Relaxed structures: Cu2HgBr3I

One point defect at a time was put into Cu2HgBr3I: Br vacancy (site 1 of 2); Br vacancy (site 2 of 2); Br-on-I antisite. The perfect cell has 35 atoms. Its lattice was held, and the atoms relaxed.

Cu2HgBr3I (Cm), relaxed in r2SCAN:
{"group": "Cm", "cell": {"a": 8.122, "b": 8.188, "c": 7.214, "beta": 121.71}, "sites": [["Br", "2a", 0.3795, 0.5, 0.78], ["Br", "4b", 0.3529, 0.2382, 0.2257], ["Cu", "4b", 0.4978, 0.25, 0.0007], ["Hg", "2a", 0.0024, 0, 0.4942], ["I", "2a", 0.4043, 0, 0.7496]]}

Cu2HgBr3I (Cm), relaxed in PBEsol:
{"group": "Cm", "cell": {"a": 7.992, "b": 8.077, "c": 7.109, "beta": 121.38}, "sites": [["Br", "2a", 0.1225, 0, 0.2183], ["Br", "4b", 0.1476, 0.2642, 0.7741], ["Cu", "4b", 0.0018, 0.2507, 0.9994], ["Hg", "2a", 0.4979, 0.5, 0.5059], ["I", "2a", 0.0931, 0.5, 0.2521]]}

A neutral Br vacancy (site 1 of 2) in Cu2HgBr3I (Cm), 35-atom cell, relaxed in r2SCAN:
34
Lattice="7.8962 4.0941 -6.0813 3.8354 -8.1882 -6.1104 -4.2862 8.1882 -6.1686" pbc="T T T"
Hg 7.139 4.069 -17.157
Hg 9.529 0.111 -15.236
Br 5.608 2.029 -13.68
Br 5.641 6.177 -13.621
Cu 3.545 9.979 -12.422
Cu 7.439 2.01 -12.194
Cu 3.764 2.061 -12.219
Cu 3.73 6.156 -12.237
Cu 7.618 -2.126 -12.064
Br 3.621 4.104 -10.865
Br 7.696 0.003 -10.804
I 3.277 0.031 -10.667
I 7.421 4.094 -10.657
I -0.711 4.061 -10.626
I 3.36 8.183 -10.642
I 7.878 -4.068 -10.49
Hg 5.581 -0.156 -9.106
Hg 1.61 4.062 -9.039
Br 5.782 2.068 -7.502
Br -2.247 6.046 -7.499
Br 5.797 6.109 -7.483
Br 5.871 -6.059 -7.41
Br 5.833 -2.16 -7.365
Br 1.749 -1.967 -7.381
Br 1.793 6.232 -7.411
Br 1.794 1.992 -7.335
Cu 3.781 -5.911 -6.247
Cu -0.388 2.113 -6.091
Cu 3.787 -2.072 -6.003
Cu -0.237 6.129 -6.039
Cu 3.818 2.154 -5.924
Br 3.898 -0.004 -4.691
Br -0.047 4.112 -4.666
Hg 1.778 0.038 -2.973

A neutral Br vacancy (site 1 of 2) in Cu2HgBr3I (Cm), 35-atom cell, relaxed in PBEsol:
34
Lattice="7.7555 4.0383 -5.9946 3.7596 -8.0766 -6.033 -4.2322 8.0766 -6.1097" pbc="T T T"
Hg 6.882 4.014 -16.972
Br 5.491 1.993 -13.508
Br 5.518 6.123 -13.44
Cu 3.46 9.83 -12.26
Cu 3.639 2.024 -12.083
Cu 3.606 6.108 -12.084
Cu 7.322 1.995 -12.047
Cu 7.486 -2.088 -11.923
Br 3.553 4.056 -10.759
Br 7.573 0.005 -10.674
I 3.169 0.032 -10.538
I -0.748 4 -10.487
I 7.248 4.039 -10.514
I 3.242 8.081 -10.481
I 7.742 -4.019 -10.357
Hg 1.594 -3.93 -9.054
Hg 5.469 -0.142 -9.004
Hg 1.578 4.014 -8.933
Br 5.68 2.053 -7.406
Br -2.22 5.93 -7.416
Br 5.697 6.012 -7.389
Br 5.768 -5.963 -7.324
Br 5.729 -2.142 -7.273
Br 1.714 -1.923 -7.29
Br 1.761 6.164 -7.316
Br 1.76 1.949 -7.243
Cu 3.713 -5.822 -6.159
Cu -0.374 2.075 -6.019
Cu -0.251 6.05 -5.971
Cu 3.714 -2.062 -5.924
Cu 3.756 2.104 -5.86
Br 3.845 -0.014 -4.633
Br -0.03 4.056 -4.625
Hg 1.737 0.01 -2.93

A neutral Br vacancy (site 2 of 2) in Cu2HgBr3I (Cm), 35-atom cell, spin-polarized, relaxed in r2SCAN:
34
Lattice="7.8962 4.0941 -6.0813 3.8354 -8.1882 -6.1104 -4.2862 8.1882 -6.1686" pbc="T T T"
Hg 5.431 4.059 -15.4
Br 5.59 1.863 -13.743
Br 5.674 6.122 -13.668
Cu 7.747 -2.15 -12.388
Cu 3.575 1.958 -12.317
Cu 7.397 1.93 -12.171
Cu 3.677 6.249 -12.219
Cu 3.639 10.027 -12.229
Br -0.359 -0.056 -11.009
Br 3.734 4.023 -10.995
Br 7.757 -0.092 -10.912
I 7.398 -4.14 -10.763
I 3.422 -0.111 -10.782
I -0.622 3.997 -10.8
I 7.515 4.074 -10.815
I 3.765 8.144 -10.597
Hg 5.657 0.005 -9.154
Hg 1.694 4.066 -9.241
Br 1.838 1.875 -7.606
Br -2.234 6.01 -7.575
Br 1.799 6.188 -7.579
Br 5.838 6.186 -7.634
Br 5.84 -6.141 -7.528
Br 5.977 -2.172 -7.528
Br 5.929 2.11 -7.501
Hg 1.847 -2.255 -7.425
Cu 3.688 -6.253 -6.28
Cu 3.85 2.012 -6.202
Cu -0.17 2.179 -6.214
Cu -0.186 5.89 -6.19
Cu 4.132 -2.09 -5.998
Br 4.017 -0.013 -4.782
Br -0.233 4.026 -4.755
Hg 1.855 -0.084 -3.095

A neutral Br vacancy (site 2 of 2) in Cu2HgBr3I (Cm), 35-atom cell, spin-polarized, relaxed in PBEsol:
34
Lattice="7.7555 4.0383 -5.9946 3.7596 -8.0766 -6.033 -4.2322 8.0766 -6.1097" pbc="T T T"
Hg 5.292 4.017 -15.225
Br 5.476 1.818 -13.599
Br 5.56 6.059 -13.51
Cu 7.572 -2.11 -12.222
Cu 3.498 1.93 -12.187
Cu 3.596 6.132 -12.071
Cu 3.555 9.919 -12.08
Cu 7.224 1.913 -12.01
Br -0.367 -0.052 -10.911
Br 3.664 3.966 -10.88
Br 7.611 -0.092 -10.782
I 3.308 -0.104 -10.66
I -0.656 3.939 -10.663
I 7.33 4.027 -10.658
I 7.212 -4.076 -10.627
I 3.674 8.03 -10.472
Hg 1.65 4.001 -9.111
Hg 5.531 0.004 -9.03
Br 1.804 1.82 -7.517
Br -2.216 5.898 -7.505
Br 1.76 6.135 -7.506
Br 5.735 6.101 -7.529
Br 5.737 -6.038 -7.443
Br 5.871 -2.159 -7.432
Br 5.815 2.097 -7.398
Hg 1.806 -2.278 -7.292
Cu 3.634 -6.136 -6.187
Cu 3.773 1.982 -6.11
Cu -0.18 2.106 -6.143
Cu -0.204 5.86 -6.121
Cu 4.069 -2.064 -5.903
Br 3.97 -0.007 -4.711
Br -0.21 3.975 -4.734
Hg 1.82 -0.097 -3.058

A neutral Br-on-I antisite in Cu2HgBr3I (Cm), 35-atom cell, relaxed in r2SCAN:
35
Lattice="7.8962 4.0941 -6.0813 3.8354 -8.1882 -6.1104 -4.2862 8.1882 -6.1686" pbc="T T T"
Hg 5.52 4.083 -15.279
Br 5.67 1.94 -13.624
Br 5.651 6.228 -13.616
Cu 7.706 2.073 -12.253
Cu 3.599 6.089 -12.262
Cu 7.709 -2.047 -12.229
Cu 3.652 1.984 -12.224
Cu 3.609 10.234 -12.248
Br -0.261 -0.02 -10.897
Br 7.767 0.019 -10.892
Br 3.719 4.049 -10.896
Br 3.583 0.002 -10.795
I 7.504 -4.089 -10.68
I -0.655 4.092 -10.739
I 7.484 4.117 -10.707
I 3.417 8.159 -10.732
Hg 5.703 -0.007 -9.134
Hg 1.626 4.121 -9.148
Hg 5.698 8.178 -9.142
Br 5.856 -2.147 -7.495
Br 1.833 -1.935 -7.547
Br 1.827 1.953 -7.527
Br 5.874 2.131 -7.485
Br 5.916 6.049 -7.47
Br -2.211 6.082 -7.496
Br 1.84 6.252 -7.5
Br 5.92 -6.08 -7.436
Cu -0.206 2.094 -6.15
Cu 3.871 -6.164 -6.084
Cu 3.822 -2.049 -6.108
Cu 3.83 2.048 -6.108
Cu -0.195 6.206 -6.114
Br 3.948 -0.002 -4.757
Br -0.092 4.141 -4.787
Hg 1.846 0.002 -3.012

A neutral Br-on-I antisite in Cu2HgBr3I (Cm), 35-atom cell, relaxed in PBEsol:
35
Lattice="7.7555 4.0383 -5.9946 3.7596 -8.0766 -6.033 -4.2322 8.0766 -6.1097" pbc="T T T"
Hg 9.346 -0.01 -15.055
Hg 5.39 4.03 -15.094
Br 5.555 1.896 -13.462
Br 5.534 6.164 -13.451
Cu 7.552 -2.025 -12.073
Cu 3.563 1.95 -12.082
Cu 7.548 2.049 -12.093
Cu 3.509 6.019 -12.118
Cu 3.519 10.09 -12.1
Br -0.27 -0.019 -10.788
Br 7.643 0.017 -10.762
Br 3.656 3.996 -10.782
Br 3.482 0.001 -10.665
I -0.695 4.036 -10.609
I 7.31 4.06 -10.556
I 3.309 8.05 -10.593
I 7.326 -4.032 -10.531
Hg 5.593 -0.003 -9.018
Hg 1.586 4.056 -9.044
Br 1.792 -1.893 -7.453
Br 5.75 -2.136 -7.398
Br 1.784 1.908 -7.432
Br 5.767 2.123 -7.385
Br 5.807 5.945 -7.374
Br -2.19 5.98 -7.418
Br 1.801 6.183 -7.417
Br 5.811 -5.978 -7.34
Cu -0.224 2.057 -6.077
Cu -0.205 6.126 -6.05
Cu 3.788 -6.073 -6.006
Cu 3.747 -2.028 -6.029
Cu 3.753 2.027 -6.027
Br 3.896 -0.002 -4.705
Br -0.084 4.084 -4.746
Hg 1.814 0.002 -2.974
